Computed properties of MoV3O8 (C2/m)

The starting structure is that of VO2 (P4_2/mnm), with 1/4 of the V replaced by Mo in one ordered arrangement.

How was it computed?
VASP relaxed the cell in r2SCAN, with PBE PAW potentials (O, V_sv, Mo_sv), a 520 eV cutoff, Gaussian smearing of 0.1 eV. That geometry also served for TPSS (VASP). A copy was also relaxed with PBEsol (Quantum ESPRESSO).

Computing times, on virtual CPUs of a shared Intel Xeon server
Method | k-points | One run
r2SCAN (VASP) | 6×6×6 | not given
PBEsol (Quantum ESPRESSO) | 6×6×6 | 2.2 min on 16 CPUs
TPSS (VASP) | 6×6×6 | not given
HSEsol (VASP) | 4×4×4 | not given
One run is the wall time to compute the 12-atom cell from scratch, at fixed geometry with those k-points, plus any analysis of its bands, orbitals and charges, which differs between methods.

r2SCAN tends to overstate a metal's moments. The density of states is a broadened average over interpolated bands, and can be 20% or more from the value at the Fermi level itself. Bulk MoV3O8 was computed with parallel spins. At its relaxed geometry under PBEsol, one antiparallel start ends about 35 meV per magnetic atom higher, and no other order was tried. That test may not hold for r2SCAN, which finds much larger moments.

Where are the atoms?
data_MoV3O8
_symmetry_space_group_name_H-M 'C2/m'
_symmetry_Int_Tables_number 12
_cell_length_a 9.227
_cell_length_b 5.78
_cell_length_c 4.61
_cell_angle_alpha 90
_cell_angle_beta 90.71
_cell_angle_gamma 90
loop_
_atom_site_label
_atom_site_fract_x
_atom_site_fract_y
_atom_site_fract_z
O1 0.1006 0.2447 0.2976
O2 0.1512 0 0.7988
O3 0.3513 0 0.2013
V1 0.25 0.25 0
V2 0 0.5 0.5
Mo1 0 0 0.5

What does the calculation predict?
Property | r2SCAN | PBEsol | TPSS
Formation energy (eV/atom) | −2.539 | −2.326 | n/a
Spin moment per atom (μB) | 0.42 | 0.33 | 0.41
Volume per atom (Å³) | 10.24 | 9.97 | n/a
Density of states within 0.4 eV of E_F (states/eV per atom) | 0.41 | 0.60 | 0.50

It has no band gap in r2SCAN, and the states at the Fermi level are mainly V d. Local-orbital LDA in the program SIESTA disagrees on the spin moment per atom, giving 0.00 μB.